Crystal record: Y5ZrN6 (C2/m)

The starting structure is a calculated one from the Alexandria database (agm006121592).

Structure relaxed by r2SCAN in our DFT code. Relaxed separately: PBEsol (our DFT code) and the machine-learned potential SevenNet-0.

Computing times, on virtual CPUs of a shared AMD EPYC server
Method | k-points | One run
r2SCAN (our DFT code) | 6×6×6 | 76 s on 1 CPU
r2SCAN (VASP) | 6×6×6 | not given
PBEsol (our DFT code) | 6×6×6 | 42 s on 1 CPU
TASK (VASP) | 6×6×6 | not given
r2SCAN+SOC (our DFT code) | 6×6×6 | 1.7 min on 2 CPUs
HSE06 (our DFT code) | 6×6×6 | 71 s on 6 CPUs
SevenNet-0 | n/a | under 1 s on 1 CPU
One run is the wall time to compute the 12-atom cell from scratch, at fixed geometry with those k-points, plus any analysis of its bands, orbitals and charges, which differs between methods.

The density of states is a broadened average over interpolated bands, and can be 20% or more from the value at the Fermi level itself.

The crystal is monoclinic (C2/m). Its primitive cell in extended XYZ format, in Å:
12
Lattice="2.9589 -5.1246 -0.0003 2.9589 5.1246 -0.0003 -1.9738 0 5.5759" pbc="T T T"
N 0.08 0 4.137
N 3.864 0 1.438
N 2.918 -1.637 4.136
N 1.027 1.637 1.439
N 1.027 -1.637 1.439
N 2.918 1.637 4.136
Y 0 0 0
Y 2.959 -1.702 0
Y 2.959 1.702 0
Y 1.972 -3.417 2.788
Y 1.972 3.417 2.788
Zr 1.972 0 2.788

At 0 K, PBEsol finds no imaginary vibration at the zone centre.

Property | Method and value
Formation energy (eV/atom) | r2SCAN gives −1.991, PBEsol gives −1.887, SevenNet-0 gives −1.712
Volume per atom (Å³) | r2SCAN gives 14.09, PBEsol gives 13.76, SevenNet-0 gives 14.33
Bulk modulus (GPa) | PBEsol gives 187, SevenNet-0 gives 157
Density of states within 0.4 eV of E_F (states/eV per atom) | r2SCAN gives 0.13, PBEsol gives 0.13
Shear modulus (GPa) | PBEsol gives 139, SevenNet-0 gives 92
Debye temperature from elasticity (K) | PBEsol gives 648, SevenNet-0 gives 535
Highest phonon at Γ (cm⁻¹) | PBEsol gives 562, SevenNet-0 gives 458

It has no band gap in r2SCAN, and the states at the Fermi level are mainly Y d. It has none in HSE06 either.